Relaxed structures: Mg2AgInTe4

In Mg2AgInTe4, every Mg atom was replaced by Ca or Zn. Each began in the structure of Mg2AgInTe4, and the atoms and the lattice relaxed within its symmetry.

Mg2AgInTe4 (I-42m), relaxed in r2SCAN (our DFT code):
{"group": "I-42m", "cell": {"a": 6.518, "c": 12.788}, "sites": [["Ag", "2a", 0, 0, 0], ["In", "2b", 0, 0, 0.5], ["Mg", "4d", 0, 0.5, 0.25], ["Te", "8i", 0.2499, 0.2499, 0.374]]}

Mg2AgInTe4 (I-42m), relaxed in PBEsol (our DFT code):
{"group": "I-42m", "cell": {"a": 6.458, "c": 12.729}, "sites": [["Ag", "2a", 0, 0, 0], ["In", "2b", 0, 0, 0.5], ["Mg", "4d", 0, 0.5, 0.25], ["Te", "8i", 0.2474, 0.2474, 0.8753]]}

Mg2AgInTe4 (I-42m), relaxed in LDA (Quantum ESPRESSO):
{"group": "I-42m", "cell": {"a": 6.39, "c": 12.59}, "sites": [["Ag", "2a", 0, 0, 0], ["In", "2b", 0, 0, 0.5], ["Mg", "4d", 0, 0.5, 0.25], ["Te", "8i", 0.247, 0.247, 0.875]]}

Mg2AgInTe4 (I-42m), relaxed in r2SCAN+D4 (VASP):
{"group": "I-42m", "cell": {"a": 6.488, "c": 12.723}, "sites": [["Ag", "2a", 0, 0, 0], ["In", "2b", 0, 0, 0.5], ["Mg", "4d", 0, 0.5, 0.25], ["Te", "8i", 0.2496, 0.2496, 0.8738]]}

Mg2AgInTe4 (I-42m), relaxed in HSE06 (VASP):
{"group": "I-42m", "cell": {"a": 6.515, "c": 12.797}, "sites": [["Ag", "2a", 0, 0, 0], ["In", "2b", 0, 0, 0.5], ["Mg", "4d", 0, 0.5, 0.25], ["Te", "8i", 0.2489, 0.2489, 0.3739]]}

Ca2AgInTe4 (I-42m), relaxed in PBEsol (our DFT code):
{"group": "I-42m", "cell": {"a": 6.651, "c": 13.679}, "sites": [["Ag", "2a", 0, 0, 0], ["Ca", "4d", 0, 0.5, 0.25], ["In", "2b", 0, 0, 0.5], ["Te", "8i", 0.2494, 0.2494, 0.8886]]}

Ca2AgInTe4 (I-42m), relaxed in LDA (Quantum ESPRESSO):
{"group": "I-42m", "cell": {"a": 6.56, "c": 13.563}, "sites": [["Ag", "2a", 0, 0, 0], ["Ca", "4d", 0, 0.5, 0.25], ["In", "2b", 0, 0, 0.5], ["Te", "8i", 0.2486, 0.2486, 0.8883]]}

Ca2AgInTe4 (I-42m), relaxed in r2SCAN+D4 (VASP):
{"group": "I-42m", "cell": {"a": 6.732, "c": 13.671}, "sites": [["Ag", "2a", 0, 0, 0], ["Ca", "4d", 0, 0.5, 0.25], ["In", "2b", 0, 0, 0.5], ["Te", "8i", 0.2478, 0.2478, 0.3881]]}

Ca2AgInTe4 (I-42m), relaxed in HSE06 (VASP):
{"group": "I-42m", "cell": {"a": 6.793, "c": 13.67}, "sites": [["Ag", "2a", 0, 0, 0], ["Ca", "4d", 0, 0.5, 0.25], ["In", "2b", 0, 0, 0.5], ["Te", "8i", 0.2457, 0.2457, 0.3882]]}

Zn2AgInTe4 (I-42m), relaxed in r2SCAN (our DFT code):
{"group": "I-42m", "cell": {"a": 6.294, "c": 12.612}, "sites": [["Ag", "2a", 0, 0, 0], ["In", "2b", 0, 0, 0.5], ["Te", "8i", 0.2476, 0.2476, 0.8666], ["Zn", "4d", 0, 0.5, 0.25]]}

Zn2AgInTe4 (I-42m), relaxed in r2SCAN+D4 (VASP):
{"group": "I-42m", "cell": {"a": 6.264, "c": 12.561}, "sites": [["Ag", "2a", 0, 0, 0], ["In", "2b", 0, 0, 0.5], ["Te", "8i", 0.2471, 0.2471, 0.8667], ["Zn", "4d", 0, 0.5, 0.25]]}

Zn2AgInTe4 (I-42m), relaxed in HSE06 (VASP):
{"group": "I-42m", "cell": {"a": 6.315, "c": 12.621}, "sites": [["Ag", "2a", 0, 0, 0], ["In", "2b", 0, 0, 0.5], ["Te", "8i", 0.2487, 0.2487, 0.8674], ["Zn", "4d", 0, 0.5, 0.25]]}
